Relaxed structures: Pt4Se5Te3

One point defect at a time was put into Pt4Se5Te3: Pt-on-Te antisite (site 2 of 3); Te-on-Pt antisite (site 1 of 4). The perfect cell has 36 atoms. Its lattice was held, and the atoms relaxed.

A neutral Pt-on-Te antisite (site 2 of 3) in Pt4Se5Te3 (P3m1), 36-atom cell, relaxed in PBE+D3(BJ) (VASP):
{"group": "P31m", "cell": {"a": 6.729, "c": 19.535}, "sites": [["Pt", "1a", 0, 0, 0.4163], ["Pt", "3c", 0, 0.3247, 0.4974], ["Pt", "3c", 0, 0.3334, 0.9977], ["Pt", "3c", 0, 0.3334, 0.7534], ["Pt", "3c", 0, 0.334, 0.2529], ["Se", "1a", 0, 0, 0.1886], ["Se", "1a", 0, 0, 0.9324], ["Se", "2b", "1/3", "2/3", 0.1929], ["Se", "2b", "1/3", "2/3", 0.9328], ["Se", "3c", 0, 0.668, 0.8183], ["Se", "3c", 0, 0.6714, 0.5603], ["Se", "3c", 0, 0.694, 0.3208], ["Te", "1a", 0, 0, 0.6803], ["Te", "2b", "1/3", "2/3", 0.4283], ["Te", "2b", "1/3", "2/3", 0.682], ["Te", "3c", 0, 0.6682, 0.0694]]}

A neutral Te-on-Pt antisite (site 1 of 4) in Pt4Se5Te3 (P3m1), 36-atom cell, relaxed in PBE+D3(BJ) (VASP):
{"group": "P31m", "cell": {"a": 6.729, "c": 19.535}, "sites": [["Pt", "1a", 0, 0, 0.2538], ["Pt", "1a", 0, 0, 0.5018], ["Pt", "1a", 0, 0, 0.7512], ["Pt", "2b", "1/3", "2/3", 0.2534], ["Pt", "2b", "1/3", "2/3", 0.5017], ["Pt", "2b", "1/3", "2/3", 0.7526], ["Pt", "2b", "1/3", "2/3", 0.9964], ["Se", "3c", 0, 0.3309, 0.8175], ["Se", "3c", 0, 0.3332, 0.3154], ["Se", "3c", 0, 0.3338, 0.5663], ["Se", "3c", 0, 0.6255, 0.9239], ["Se", "3c", 0, 0.6673, 0.1897], ["Te", "1a", 0, 0, 0.9863], ["Te", "3c", 0, 0.3482, 0.0752], ["Te", "3c", 0, 0.6657, 0.6814], ["Te", "3c", 0, 0.6668, 0.43]]}
